Relaxed structures: CdSe

Biaxial strain was applied to CdSe in the (0001) plane. Positive strain is tensile. The atoms and the rest of the lattice relaxed, so that the only stress is the imposed one.

CdSe (P63mc), relaxed in PBE+D3(BJ) (CP2K):
{"group": "P6_3mc", "cell": {"a": 4.337, "c": 7.097}, "sites": [["Cd", "2b", "1/3", "2/3", 0.0005], ["Se", "2b", "1/3", "2/3", 0.3754]]}

CdSe (P63mc), -1% biaxial strain in the (0001) plane, relaxed in PBEsol (Quantum ESPRESSO):
{"group": "P6_3mc", "cell": {"a": 4.264, "c": 7.095}, "sites": [["Cd", "2b", "1/3", "2/3", 0.0022], ["Se", "2b", "1/3", "2/3", 0.3736]]}

CdSe (P63mc), -1% biaxial strain in the (0001) plane, relaxed in PBE+D3(BJ) (CP2K):
{"group": "P6_3mc", "cell": {"a": 4.294, "c": 7.161}, "sites": [["Cd", "2b", "1/3", "2/3", 0.0026], ["Se", "2b", "1/3", "2/3", 0.3733]]}

CdSe (P63mc), -2% biaxial strain in the (0001) plane, relaxed in PBEsol (Quantum ESPRESSO):
{"group": "P6_3mc", "cell": {"a": 4.221, "c": 7.16}, "sites": [["Cd", "2b", "1/3", "2/3", 0.0044], ["Se", "2b", "1/3", "2/3", 0.3715]]}

CdSe (P63mc), -2% biaxial strain in the (0001) plane, relaxed in PBE+D3(BJ) (CP2K):
{"group": "P6_3mc", "cell": {"a": 4.25, "c": 7.226}, "sites": [["Cd", "2b", "1/3", "2/3", 0.0047], ["Se", "2b", "1/3", "2/3", 0.3711]]}

CdSe (P63mc), -3% biaxial strain in the (0001) plane, relaxed in PBEsol (Quantum ESPRESSO):
{"group": "P6_3mc", "cell": {"a": 4.178, "c": 7.226}, "sites": [["Cd", "2b", "1/3", "2/3", 0.0065], ["Se", "2b", "1/3", "2/3", 0.3693]]}

CdSe (P63mc), -3% biaxial strain in the (0001) plane, relaxed in PBE+D3(BJ) (CP2K):
{"group": "P6_3mc", "cell": {"a": 4.207, "c": 7.292}, "sites": [["Cd", "2b", "1/3", "2/3", 0.0069], ["Se", "2b", "1/3", "2/3", 0.369]]}

CdSe (P63mc), -3% biaxial strain in the (0001) plane, other dimensions held, relaxed in PBEsol (Quantum ESPRESSO):
{"group": "P6_3mc", "cell": {"a": 4.178, "c": 7.03}, "sites": [["Cd", "2b", "1/3", "2/3", 0.0038], ["Se", "2b", "1/3", "2/3", 0.372]]}

CdSe (P63mc), -3% biaxial strain in the (0001) plane, other dimensions held, relaxed in PBE+D3(BJ) (CP2K):
{"group": "P6_3mc", "cell": {"a": 4.207, "c": 7.097}, "sites": [["Cd", "2b", "1/3", "2/3", 0.0042], ["Se", "2b", "1/3", "2/3", 0.3716]]}
